Relaxed structures: Fe4CoNi3B4

One point defect at a time was put into Fe4CoNi3B4: B-on-Fe antisite (next to 4 B, 1 Co, 3 Fe and 7 Ni); Ni-on-Fe antisite (next to 4 B, 1 Co, 3 Fe and 7 Ni); H interstitial. The perfect cell has 36 atoms. Its lattice was held, and the atoms relaxed.

Fe4CoNi3B4 (Amm2), spin-polarized, relaxed in r2SCAN:
{"group": "Amm2", "cell": {"a": 7.033, "b": 4.172, "c": 7.243}, "sites": [["B", "8f", 0.2519, 0.2496, 0.2496], ["Co", "2a", 0, 0, 0.8328], ["Fe", "4c", 0.1654, 0, 0.5003], ["Fe", "4c", 0.332, 0, 0.9997], ["Ni", "2a", 0, 0, 0.168], ["Ni", "2b", 0.5, 0, 0.3342], ["Ni", "2b", 0.5, 0, 0.6668]]}

Fe4CoNi3B4 (Amm2), spin-polarized, relaxed in PBEsol:
{"group": "Amm2", "cell": {"a": 6.947, "b": 4.149, "c": 7.121}, "sites": [["B", "8f", 0.2499, 0.2473, 0.2497], ["Co", "2a", 0, 0, 0.1664], ["Fe", "4c", 0.1652, 0, 0.4999], ["Fe", "4c", 0.3311, 0, 0.9995], ["Ni", "2a", 0, 0, 0.8352], ["Ni", "2b", 0.5, 0, 0.3333], ["Ni", "2b", 0.5, 0, 0.6675]]}

A neutral B-on-Fe antisite (next to 4 B, 1 Co, 3 Fe and 7 Ni) in Fe4CoNi3B4 (Amm2), 36-atom cell, spin-polarized, relaxed in r2SCAN:
36
Lattice="7.0335 0 0 0 0 7.2426 0 -6.2586 3.6213" pbc="T T T"
Fe 2.558 0 0.011
Ni 3.515 -2.093 1.255
Ni 7.032 0 1.252
B 1.771 -3.151 1.836
B 5.268 -3.142 1.819
B 1.791 -1.021 1.833
B 5.264 -1.034 1.852
Co 7.032 -2.087 2.422
Ni 3.542 0 2.442
Ni 3.508 -4.195 2.451
Fe 2.328 -2.105 3.638
Fe 4.706 -2.138 3.616
Fe 1.167 0 3.64
Fe 5.864 0 3.63
Fe 5.805 -4.303 3.657
Fe 1.147 -4.216 3.654
Ni 0.014 -2.099 4.838
Ni 3.522 0 4.842
Ni 3.515 -4.166 4.877
B 5.268 -3.116 5.44
B 5.283 -1.159 5.372
B 1.791 -5.238 5.454
B 5.264 -5.224 5.473
B 1.771 -3.108 5.457
B 1.755 -1.025 5.453
Co 7.032 -4.171 6.043
Ni 3.508 -2.063 6.072
Co 6.971 0 6.064
B 4.609 0 6.611
Fe 4.706 -4.121 7.237
Fe 2.328 -4.154 7.259
Fe 1.147 -2.043 7.275
Fe 5.805 -1.956 7.278
Ni 0.014 -4.16 8.459
B 5.283 -5.1 8.993
B 1.755 -5.233 9.075

A neutral B-on-Fe antisite (next to 4 B, 1 Co, 3 Fe and 7 Ni) in Fe4CoNi3B4 (Amm2), 36-atom cell, spin-polarized, relaxed in PBEsol:
36
Lattice="6.9471 0 0 0 0 7.1208 0 -6.2234 3.5604" pbc="T T T"
Fe 2.524 0 0.011
Ni 3.457 -2.068 1.211
Ni 6.911 0 1.178
B 1.724 -3.087 1.795
B 5.211 -3.11 1.788
B 5.199 -1.082 1.822
B 1.745 -1.014 1.785
Ni 3.434 -4.141 2.381
Co 6.943 -2.073 2.383
Ni 3.507 0 2.409
Fe 5.705 -4.314 3.571
Fe 1.124 -4.189 3.575
Fe 2.296 -2.087 3.579
Fe 4.649 -2.128 3.573
Fe 1.161 0 3.572
Fe 5.79 0 3.551
Ni 0.019 -2.085 4.735
Ni 3.457 -4.156 4.772
Ni 3.533 0 4.792
B 1.745 -5.21 5.345
B 5.211 -3.114 5.348
B 5.224 -1.116 5.295
B 5.199 -5.142 5.382
B 1.724 -3.137 5.356
B 1.735 -0.991 5.368
Co 6.943 -4.15 5.944
Ni 3.434 -2.083 5.942
Co 6.911 0 5.936
B 4.731 0 6.763
Fe 2.296 -4.136 7.139
Fe 4.649 -4.095 7.134
Fe 1.124 -2.034 7.136
Fe 5.705 -1.909 7.132
Ni 0.019 -4.138 8.295
B 1.735 -5.232 8.928
B 5.224 -5.108 8.855

A neutral Ni-on-Fe antisite (next to 4 B, 1 Co, 3 Fe and 7 Ni) in Fe4CoNi3B4 (Amm2), 36-atom cell, spin-polarized, relaxed in r2SCAN:
36
Lattice="7.0335 0 0 0 0 7.2426 0 -6.2586 3.6213" pbc="T T T"
Fe 2.367 0 0.003
Ni 4.706 0 0.013
Ni 3.522 -2.086 1.207
Ni 0.003 0 1.223
B 1.774 -1.039 1.809
B 5.253 -1.021 1.793
Ni 3.522 -4.176 2.42
Co 7.023 -2.098 2.403
Ni 3.513 0 2.422
Fe 1.161 -4.179 3.625
Fe 5.88 -4.158 3.623
Fe 2.332 -2.085 3.62
Fe 4.695 -2.087 3.617
Fe 1.156 0 3.619
Fe 5.871 0 3.622
Ni 3.522 -4.173 4.829
Ni 7.032 -2.081 4.831
Ni 3.513 0 4.825
B 1.774 -5.22 5.431
B 5.253 -5.238 5.415
B 1.775 -3.128 5.431
B 5.256 -3.121 5.425
B 1.772 -1.029 5.43
B 5.257 -1.014 5.451
Co 7.023 -4.161 6.024
Ni 3.522 -2.083 6.041
Co 7.03 0 6.025
Fe 2.332 -4.173 7.241
Fe 4.695 -4.171 7.239
Fe 1.161 -2.079 7.247
Fe 5.88 -2.101 7.244
Ni 7.032 -4.177 8.452
B 5.256 -3.138 9.046
B 1.772 -5.229 9.051
B 5.257 -5.245 9.072
B 1.775 -3.131 9.052

A neutral Ni-on-Fe antisite (next to 4 B, 1 Co, 3 Fe and 7 Ni) in Fe4CoNi3B4 (Amm2), 36-atom cell, spin-polarized, relaxed in PBEsol:
36
Lattice="6.9471 0 0 0 0 7.1208 0 -6.2234 3.5604" pbc="T T T"
Fe 2.287 0 0.006
Ni 4.625 0 0.012
Ni 6.938 0 1.178
B 1.741 -3.1 1.782
B 5.208 -3.098 1.781
B 5.211 -1.057 1.764
B 1.737 -1.045 1.782
Co 0.001 -2.074 2.373
Ni 3.476 0 2.368
Fe 1.154 -4.149 3.562
Fe 5.818 -4.123 3.558
Fe 2.3 -2.074 3.565
Fe 4.644 -2.07 3.564
Fe 1.141 0 3.558
Fe 5.791 0 3.561
Ni 3.473 -4.149 4.746
Ni 0.003 -2.073 4.734
Ni 3.473 0 4.745
B 1.737 -5.179 5.343
B 5.211 -5.166 5.325
B 1.741 -3.123 5.343
B 5.208 -3.125 5.341
B 1.737 -1.019 5.345
B 5.213 -1.025 5.365
Co 0.001 -4.15 5.934
Ni 3.475 -2.074 5.928
Co 6.942 0 5.928
Fe 4.644 -4.154 7.124
Fe 2.3 -4.149 7.125
Fe 1.154 -2.074 7.122
Fe 5.818 -2.1 7.118
Ni 0.003 -4.15 8.294
Ni 3.473 -2.075 8.306
B 1.737 -5.205 8.905
B 5.213 -5.198 8.925
Ni 3.475 -4.15 9.489

A neutral H interstitial in Fe4CoNi3B4 (Amm2), 36-atom cell, spin-polarized, relaxed in r2SCAN:
37
Lattice="7.0335 0 0 0 0 7.2426 0 -6.2586 3.6213" pbc="T T T"
Ni 0 -0.001 1.214
B 1.752 -1.058 1.793
B 5.281 -1.058 1.793
Ni 3.517 -4.162 2.426
Co 0 -2.09 2.412
Fe 1.159 -4.182 3.623
Fe 5.874 -4.182 3.623
Fe 2.298 -2.112 3.618
Fe 4.736 -2.112 3.618
H 3.517 -0.948 3.624
Fe 1.154 0 3.624
Fe 5.88 0 3.624
Ni 3.517 -4.161 4.824
Ni 0 -2.094 4.836
B 1.763 -5.206 5.426
B 5.271 -5.206 5.426
B 1.77 -3.13 5.433
B 5.263 -3.13 5.433
B 1.752 -1.062 5.444
B 5.281 -1.062 5.444
Ni 3.517 -6.237 5.981
Co 0 -4.174 6.036
Co 0 0 6.03
Ni 3.517 -2.094 6.052
Fe 2.333 -4.174 7.24
Fe 4.7 -4.174 7.24
Fe 1.16 -2.092 7.242
Fe 5.874 -2.092 7.242
Fe 2.331 -0.003 7.24
Fe 4.703 -0.003 7.24
Ni 3.517 -2.095 8.442
Ni 3.517 -6.238 8.51
Ni 0 -4.171 8.455
B 1.769 -3.133 9.047
B 5.264 -3.133 9.047
B 1.762 -5.202 9.053
B 5.271 -5.202 9.053

A neutral H interstitial in Fe4CoNi3B4 (Amm2), 36-atom cell, spin-polarized, relaxed in PBEsol:
37
Lattice="6.9471 0 0 0 0 7.1208 0 -6.2234 3.5604" pbc="T T T"
Fe 2.297 -0.001 0.004
Fe 4.65 -0.001 0.004
Ni 0 -0.001 1.175
B 1.734 -3.105 1.777
B 5.213 -3.105 1.777
B 1.718 -1.06 1.768
B 5.229 -1.06 1.768
Ni 3.474 -4.136 2.374
Co 0 -2.081 2.376
Fe 1.141 -4.166 3.561
Fe 5.806 -4.166 3.561
Fe 2.253 -2.107 3.566
Fe 4.695 -2.107 3.566
H 3.474 -0.992 3.552
Ni 3.474 -4.133 4.74
Ni 0 -2.079 4.738
B 1.728 -5.164 5.34
B 5.219 -5.164 5.34
B 1.734 -3.127 5.348
B 5.213 -3.127 5.348
B 1.719 -1.035 5.357
B 5.228 -1.035 5.357
Ni 3.474 -6.193 5.877
Co 0 -4.152 5.939
Ni 3.474 -2.074 5.933
Fe 1.141 -6.218 7.122
Fe 5.806 -6.218 7.122
Fe 2.301 -4.146 7.125
Fe 4.646 -4.146 7.125
Fe 1.146 -2.079 7.122
Fe 5.802 -2.079 7.122
Ni 0 -4.15 8.29
Ni 3.474 -2.075 8.304
Ni 3.474 -6.196 8.354
B 1.728 -5.188 8.905
B 5.22 -5.188 8.905
Co 0 -6.222 9.497
